Relaxed structures: Sn2S3Te

In Sn2S3Te, one S atom in 12 (site 1 of 2) was replaced by N or Cl. All runs used one cell of 24 atoms, in which the atoms and the lattice relaxed.

N substituting for S (site 1 of 2) in Sn2S3Te (Ima2), 1 in 12, relaxed in r2SCAN (VASP):
24
Lattice="0 0.0669 7.5254 -7.2928 0 0 0 -10.8827 -0.0958" pbc="T T T"
Sn -1.823 -8.32 -0.011
Te -5.47 -5.612 0.224
Te -1.823 -5.337 0.198
N -1.823 -10.45 0.327
Sn -3.527 -10.826 1.512
Sn -0.12 -10.826 1.512
S -7.292 -8.222 1.833
S -3.648 -8.222 1.833
S -7.276 -2.547 1.753
S -3.663 -2.547 1.753
Sn -1.823 -8.21 3.69
S -1.823 -5.538 3.684
S -5.47 -5.315 3.684
Sn -5.47 -2.649 3.666
Te -5.47 -10.689 3.78
Te -1.823 -0.17 4.108
Sn -3.64 -5.439 5.453
Sn -0.007 -5.439 5.453
S -7.255 -2.84 5.536
S -3.684 -2.84 5.536
S -3.602 -8.019 5.573
S -0.044 -8.019 5.573
Sn -5.47 -2.645 7.443
S -5.47 -0.017 7.421

N substituting for S (site 1 of 2) in Sn2S3Te (Ima2), 1 in 12, relaxed in PBE (VASP):
24
Lattice="0 0.0697 7.5873 -7.3363 0 0 0 -10.9731 -0.0997" pbc="T T T"
Sn -1.834 -8.378 -0.006
Te -5.502 -5.669 0.238
Te -1.834 -5.372 0.208
N -1.834 -10.538 0.307
Sn -3.548 -10.913 1.517
Sn -0.12 -10.913 1.517
S -7.325 -8.29 1.848
S -3.68 -8.29 1.848
S -7.326 -2.564 1.766
S -3.678 -2.564 1.766
Sn -1.834 -8.288 3.723
S -1.834 -5.594 3.703
S -5.502 -5.348 3.703
Sn -5.502 -2.661 3.698
Te -5.502 -10.765 3.822
Te -1.834 -0.188 4.144
Sn -3.661 -5.483 5.493
Sn -0.007 -5.483 5.493
S -3.63 -8.084 5.618
S -0.038 -8.084 5.618
S -7.307 -2.861 5.58
S -3.698 -2.861 5.58
Sn -5.502 -2.674 7.506
S -5.502 -0.02 7.473

Cl substituting for S (site 1 of 2) in Sn2S3Te (Ima2), 1 in 12, relaxed in r2SCAN (VASP):
24
Lattice="0 -0.0344 7.4984 -7.9254 0 0 0 -10.698 0.0494" pbc="T T T"
S -5.944 -0.068 0.067
Te -5.944 -5.574 0.179
Te -1.981 -5.059 0.198
S -3.774 -8.143 1.8
S -0.189 -8.143 1.8
S -7.747 -2.61 1.836
S -4.141 -2.61 1.836
Sn -7.799 -0.013 1.913
Sn -4.089 -0.013 1.913
Sn -5.944 -2.735 3.746
Sn -1.981 -8.038 3.752
S -1.981 -5.457 3.8
S -5.944 -5.316 3.791
Te -1.981 -0.245 3.841
Te -5.944 -10.488 4.097
S -3.778 -8.001 5.61
S -0.185 -8.001 5.61
Sn -7.921 -5.365 5.573
Sn -3.968 -5.365 5.573
S -7.755 -2.754 5.581
S -4.133 -2.754 5.581
Cl -1.981 -10.691 7.476
Sn -1.981 -7.917 7.476
Sn -5.944 -2.73 7.477

Cl substituting for S (site 1 of 2) in Sn2S3Te (Ima2), 1 in 12, relaxed in PBE (VASP):
24
Lattice="0 -0.0348 7.5603 -8.0313 0 0 0 -10.7834 0.0499" pbc="T T T"
S -6.024 -0.064 0.08
Te -6.024 -5.629 0.18
Te -2.008 -5.096 0.205
S -3.821 -8.21 1.808
S -0.195 -8.21 1.808
S -7.845 -2.63 1.849
S -4.202 -2.63 1.849
Sn -7.894 -0.012 1.938
Sn -4.153 -0.012 1.938
Sn -2.008 -8.1 3.78
S -2.008 -5.497 3.838
S -6.024 -5.357 3.825
Sn -6.024 -2.76 3.777
Te -2.008 -0.257 3.865
Te -6.024 -10.566 4.148
S -3.825 -8.065 5.648
S -0.191 -8.065 5.648
Sn -8.027 -5.407 5.621
Sn -4.02 -5.407 5.621
S -7.854 -2.776 5.623
S -4.193 -2.776 5.623
Cl -2.008 -10.768 7.532
Sn -2.008 -7.988 7.53
Sn -6.024 -2.754 7.539
